HfWN2 (Ama2)

This crystal was modelled from HfMoN2 (P-6m2; itself made from NbN by substitution) by replacing Mo by W, then rearranging the W and Hf atoms into a pattern of space group Pm.

Method
Structure relaxed by PBE in the program Quantum ESPRESSO. Relaxed separately: the machine-learned potential PET-MAD-S 1.6.

Computing times, on virtual CPUs of a shared server
Method | k-points | One run
PBE (Quantum ESPRESSO) | 6×6×5 | 7.2 min on 16 CPUs
rSCAN (VASP) | 6×6×5 | not given
PET-MAD-S 1.6 | n/a | under 1 s on 1 CPU
One run is the wall time to compute the 16-atom cell from scratch, at fixed geometry with those k-points, plus any analysis of its bands, orbitals and charges, which differs between methods.

Structure
The crystal is orthorhombic (Ama2). Its primitive cell in extended XYZ format, in Å:
16
Lattice="5.9264 0.0082 0 -2.9561 5.1365 0 0 0 5.8029" pbc="T T T"
N 0.03 1.698 4.352
N -1.456 4.319 4.395
N 2.943 1.682 4.309
N 1.467 4.298 4.352
N 0.03 1.698 1.451
N -1.456 4.319 1.408
N 2.943 1.682 1.493
N 1.467 4.298 1.451
W 1.47 0.833 0
W 0.003 3.451 0
W 1.498 0.883 2.901
W 4.424 0.852 2.901
Hf 4.454 0.856 0
Hf 2.974 3.448 0
Hf 0.015 3.423 2.901
Hf 2.956 3.417 2.901

Hf has 6 N at 2.23 to 2.31 Å; W has 6 N at 2.17 to 2.28 Å.

Properties
Property | Method and value
Formation energy (eV/atom) | PBE gives −0.951, PET-MAD-S 1.6 gives −1.095
Volume per atom (Å³) | PBE gives 11.05, PET-MAD-S 1.6 gives 10.86
Bulk modulus (GPa) | PET-MAD-S 1.6 gives 287

It has no band gap in PBE.

Stability
At 0 K, PET-MAD-S 1.6 finds no imaginary vibration at the zone centre.